Tetragonal Ge2PbSiN4 from first principles

This crystal was derived from Ge2SnSiN4 (I-4; itself made from MgSiN2 by substitution) by replacing Sn by Pb.

We optimised the atoms and lattice with plane-wave r2SCAN in our DFT code, keeping the symmetry. We then ran PBE (VASP) on the result. For comparison we relaxed it with PBEsol (our DFT code) and the machine-learned potential PET-OMAD-S.

Computing times, on virtual CPUs of a shared Intel Xeon (Granite Rapids) server
Method | k-points | One run
r2SCAN (our DFT code) | 11×11×11 | 3.5 min on 2 CPUs
r2SCAN (VASP) | 11×11×11 | not given
PBEsol (our DFT code) | 11×11×11 | 3.1 min on 1 CPU
PBE (VASP) | 11×11×11 | not given
r2SCAN+SOC (our DFT code) | 11×11×11 | 14 min on 2 CPUs
PET-OMAD-S | n/a | under 1 s on 1 CPU
One run is the wall time to compute the 8-atom cell from scratch, at fixed geometry with those k-points, plus any analysis of its bands, orbitals and charges, which differs between methods.

A machine-learned potential finds that this structure, once disturbed, distorts and gains at least 214 meV per atom. The density of states is a broadened average over interpolated bands, and can be 20% or more from the value at the Fermi level itself. Spin-orbit coupling is left out of the properties listed below, though the crystal holds Pb.

The crystal is tetragonal (I-4). Its primitive cell in POSCAR format:
Ge2PbSiN4
1.0
-2.644 2.644 3.8696
2.644 -2.644 3.8696
2.644 2.644 -3.8696
N Si Ge Pb
4 1 2 1
Direct
0.6135 0.7211 0.6099
0.2789 0.8888 0.8924
0.1112 0.0036 0.3901
0.9964 0.3865 0.1076
0.25 0.75 0.5
0 0 0
0.75 0.25 0.5
0.5 0.5 0

Property | r2SCAN | PBEsol | PET-OMAD-S | PBE
Band gap (eV) | 0.05 | 0.07 | n/a | 0.00
Formation energy (eV/atom) | 0.035 | −0.015 | −0.052 | n/a
Volume per atom (Å³) | 13.53 | 13.34 | 13.34 | n/a
Density of states at E_F (states/eV per atom) | n/a | n/a | n/a | 0.04

In VASP, r2SCAN gives a formation energy of −0.006 eV/atom.

At 0 K, PET-OMAD-S finds it unstable, with imaginary vibration at the zone centre (down to 233i cm⁻¹). In r2SCAN it is unstable against its elements.